Computed properties of Mg3Y4Co2 (P2/m)

The starting structure is a calculated one, made by putting other elements into a structure from the Materials Project or the Crystallography Open Database and relaxing it with the learned potential PET-OMat.

Our DFT code relaxed the cell in r2SCAN, with our DFT code's soft PAW datasets, plane waves to 500 eV, Gaussian smearing of 0.1 eV. That geometry also served for the hybrid HSE06 (our DFT code). A copy was also relaxed with PBEsol (our DFT code).

Computing times, on virtual CPUs of a shared AMD EPYC server
Method | k-points | One run
r2SCAN (our DFT code) | 4×8×4 | 66 s on 1 CPU
r2SCAN (VASP) | 4×8×4 | not given
PBEsol (our DFT code) | 4×8×4 | 74 s on 1 CPU
r2SCAN (our DFT code, second run) | 4×8×4 | 42 s on 1 CPU
MS-PBEl (VASP) | 4×8×4 | not given
HSE06 (our DFT code) | 4×8×4 | 2.1 min on 4 CPUs
PBEsol+DMFT (w2dynamics) | 10×6×4 | not given
One run is the wall time to compute the 9-atom cell from scratch, at fixed geometry with those k-points, plus any analysis of its bands, orbitals and charges, which differs between methods. DMFT's k-points and times are for primitive cells, which can have fewer atoms, and one run covers its bands and all the iterations of its loop.

The properties listed below are for a state with no moment on Co. HSE06 tends to make a metal's bands too wide and its moments too large, so a GGA is often nearer to measurement. The density of states is a broadened average over interpolated bands, and can be 20% or more from the value at the Fermi level itself. The k-mesh alone can make changes of about 3% in the density of states, so its trend here is hardly resolved.

data_Mg3Y4Co2
_symmetry_space_group_name_H-M 'P2/m'
_symmetry_Int_Tables_number 10
_cell_length_a 7.53
_cell_length_b 3.69
_cell_length_c 8.245
_cell_angle_alpha 90
_cell_angle_beta 110.03
_cell_angle_gamma 90
loop_
_atom_site_label
_atom_site_fract_x
_atom_site_fract_y
_atom_site_fract_z
Mg1 0 0.5 0
Mg2 0.289 0.5 0.4978
Co1 0.6414 0.5 0.1009
Y1 0.1043 0 0.7309
Y2 0.397 0 0.181

At 0 K, PBEsol finds no imaginary vibration at the zone centre.

Formation energy (eV/atom): r2SCAN gives −0.097, PBEsol gives −0.156
Volume per atom (Å³): r2SCAN gives 23.92, PBEsol gives 23.03
Bulk modulus (GPa): PBEsol gives 50
Density of states at E_F (states/eV per atom): r2SCAN gives 0.79, HSE06 gives 0.56, PBEsol gives 0.90
Shear modulus (GPa): PBEsol gives 24
Debye temperature from elasticity (K): PBEsol gives 276

It has no band gap in r2SCAN, and the states at the Fermi level are mainly Y d and Co d. It has none in HSE06 either. Dynamical mean-field theory (PBEsol+DMFT in w2dynamics; U = 7.3 eV and J = 0.88 eV on Co d) describes the paramagnet at 600 K. Such results depend on U and J. The paramagnet is a Fermi liquid. It has a mass enhancement of 1.1 and no large unscreened d moment.